Relaxed structures: Sn2GeTe3

A uniaxial stress strained Sn2GeTe3 along [1-100]. Positive strain is tensile. Indices refer to the conventional cell of the ordered crystal (P-3m1). On the cubic axes of the simpler crystal in which Ge and Sn aren't told apart, [1-100] is of the type <211>. The atoms and the rest of the lattice relaxed, so that the only stress is the imposed one.

Sn2GeTe3 (P-3m1), unstable to distortion according to a learned potential, relaxed in LDA (GPAW):
{"group": "P-3m1", "cell": {"a": 4.272, "c": 10.753}, "sites": [["Ge", "1b", 0, 0, 0.5], ["Sn", "2d", "1/3", "2/3", 0.8258], ["Te", "1a", 0, 0, 0], ["Te", "2d", "1/3", "2/3", 0.3493]]}

Sn2GeTe3 (P-3m1), unstable to distortion according to a learned potential, relaxed in r2SCAN+SOC (VASP):
{"group": "P-3m1", "cell": {"a": 4.393, "c": 10.913}, "sites": [["Ge", "1b", 0, 0, 0.5], ["Sn", "2d", "1/3", "2/3", 0.8261], ["Te", "1a", 0, 0, 0], ["Te", "2d", "1/3", "2/3", 0.3481]]}

Sn2GeTe3 (P-3m1), unstable to distortion according to a learned potential, relaxed in PBE (CP2K):
{"group": "P-3m1", "cell": {"a": 4.459, "c": 10.99}, "sites": [["Ge", "1b", 0, 0, 0.5], ["Sn", "2d", "1/3", "2/3", 0.8261], ["Te", "1a", 0, 0, 0], ["Te", "2d", "1/3", "2/3", 0.3486]]}

Sn2GeTe3 (P-3m1), -1.2% uniaxial strain along [1-100], relaxed in LDA (GPAW):
{"group": "C2/m", "cell": {"a": 7.311, "b": 4.293, "c": 10.789, "beta": 90.52}, "sites": [["Ge", "2c", 0, 0, 0.5], ["Sn", "4i", 0.1667, 0.5, 0.1742], ["Te", "2a", 0, 0, 0], ["Te", "4i", 0.1667, 0.5, 0.6506]]}

Sn2GeTe3 (P-3m1), -1.2% uniaxial strain along [1-100], relaxed in PBEsol (VASP):
{"group": "C2/m", "cell": {"a": 7.404, "b": 4.342, "c": 10.887, "beta": 90.49}, "sites": [["Ge", "2c", 0, 0, 0.5], ["Sn", "4i", 0.1667, 0.5, 0.1742], ["Te", "2a", 0, 0, 0], ["Te", "4i", 0.1667, 0.5, 0.6508]]}

Sn2GeTe3 (P-3m1), +1.2% uniaxial strain along [1-100], relaxed in LDA (GPAW):
{"group": "C2/m", "cell": {"a": 7.489, "b": 4.257, "c": 10.701, "beta": 90.63}, "sites": [["Ge", "2c", 0, 0, 0.5], ["Sn", "4i", 0.1666, 0.5, 0.8257], ["Te", "2a", 0, 0, 0], ["Te", "4i", 0.1665, 0.5, 0.3494]]}

Sn2GeTe3 (P-3m1), +1.2% uniaxial strain along [1-100], relaxed in PBEsol (VASP):
{"group": "C2/m", "cell": {"a": 7.584, "b": 4.306, "c": 10.795, "beta": 90.62}, "sites": [["Ge", "2c", 0, 0, 0.5], ["Sn", "4i", 0.1666, 0.5, 0.8258], ["Te", "2a", 0, 0, 0], ["Te", "4i", 0.1666, 0.5, 0.3492]]}

Sn2GeTe3 (P-3m1), +2.4% uniaxial strain along [1-100], relaxed in LDA (GPAW):
{"group": "C2/m", "cell": {"a": 7.578, "b": 4.255, "c": 10.616, "beta": 90.94}, "sites": [["Ge", "2c", 0, 0, 0.5], ["Sn", "4i", 0.1667, 0.5, 0.8257], ["Te", "2a", 0, 0, 0], ["Te", "4i", 0.1664, 0.5, 0.3492]]}

Sn2GeTe3 (P-3m1), +2.4% uniaxial strain along [1-100], relaxed in PBEsol (VASP):
{"group": "C2/m", "cell": {"a": 7.674, "b": 4.304, "c": 10.707, "beta": 90.93}, "sites": [["Ge", "2c", 0, 0, 0.5], ["Sn", "4i", 0.1667, 0.5, 0.8257], ["Te", "2a", 0, 0, 0], ["Te", "4i", 0.1664, 0.5, 0.349]]}

Sn2GeTe3 (P-3m1), +2.4% uniaxial strain along [1-100], relaxed in r2SCAN+SOC (VASP):
{"group": "C2/m", "cell": {"a": 7.791, "b": 4.364, "c": 10.794, "beta": 90.83}, "sites": [["Ge", "2c", 0, 0, 0.5], ["Sn", "4i", 0.1667, 0.5, 0.8261], ["Te", "2a", 0, 0, 0], ["Te", "4i", 0.1663, 0.5, 0.3478]]}

Sn2GeTe3 (P-3m1), +2.4% uniaxial strain along [1-100], relaxed in PBE (CP2K):
{"group": "C2/m", "cell": {"a": 7.909, "b": 4.438, "c": 10.884, "beta": 90.65}, "sites": [["Ge", "2c", 0, 0, 0.5], ["Sn", "4i", 0.1668, 0.5, 0.826], ["Te", "2a", 0, 0, 0], ["Te", "4i", 0.1662, 0.5, 0.3484]]}

Sn2GeTe3 (P-3m1), +2.4% uniaxial strain along [1-100], other dimensions held, relaxed in LDA (GPAW):
{"group": "C2/m", "cell": {"a": 7.577, "b": 4.272, "c": 10.753, "beta": 90.0}, "sites": [["Ge", "2c", 0, 0, 0.5], ["Sn", "4i", 0.1666, 0.5, 0.1742], ["Te", "2a", 0, 0, 0], ["Te", "4i", 0.1668, 0.5, 0.6508]]}

Sn2GeTe3 (P-3m1), +2.4% uniaxial strain along [1-100], other dimensions held, relaxed in PBEsol (VASP):
{"group": "C2/m", "cell": {"a": 7.674, "b": 4.327, "c": 10.841, "beta": 90.0}, "sites": [["Ge", "2c", 0, 0, 0.5], ["Sn", "4i", "1/6", 0.5, 0.1742], ["Te", "2a", 0, 0, 0], ["Te", "4i", 0.1667, 0.5, 0.651]]}

Sn2GeTe3 (P-3m1), +2.4% uniaxial strain along [1-100], other dimensions held, relaxed in PBE (CP2K):
{"group": "C2/m", "cell": {"a": 7.909, "b": 4.459, "c": 10.989, "beta": 90.0}, "sites": [["Ge", "2c", 0, 0, 0.5], ["Sn", "4i", 0.1669, 0.5, 0.1738], ["Te", "2a", 0, 0, 0], ["Te", "4i", 0.1665, 0.5, 0.6516]]}
